Relaxed structures: Hf3Ge3N8

One point defect at a time was put into Hf3Ge3N8: Hf vacancy (4-fold site); Ge-on-Hf antisite (4-fold site). The perfect cell has 28 atoms. Its lattice was held, and the atoms relaxed.

A neutral Ge-on-Hf antisite (4-fold site) in Hf3Ge3N8 (Imm2), 28-atom cell, relaxed in PBE (VASP):
28
Lattice="-6.0024 0 0 0 -6.2732 0 0 0 9.0923" pbc="T T T"
Hf 0 -4.765 1.133
Hf 0 -1.509 1.133
N -4.544 -3.137 1.241
N -1.459 -3.137 1.241
N -4.553 0 1.349
N -1.449 0 1.349
Ge -3.001 0 2.325
Ge -4.498 -3.137 3.255
Ge -1.505 -3.137 3.255
N 0 -4.527 3.407
N 0 -1.747 3.407
N -3.001 -4.531 3.453
N -3.001 -1.743 3.453
Ge 0 0 4.539
Hf -3.001 -4.656 5.634
Hf -3.001 -1.617 5.634
N -4.494 0 5.681
N -1.509 0 5.681
N -4.447 -3.137 5.87
N -1.556 -3.137 5.87
Ge 0 -3.137 6.837
Ge -4.513 0 7.697
Ge -1.489 0 7.697
N -3.001 -4.956 7.853
N -3.001 -1.317 7.853
N 0 -4.869 7.995
N 0 -1.404 7.995
Hf -3.001 -3.137 9.005
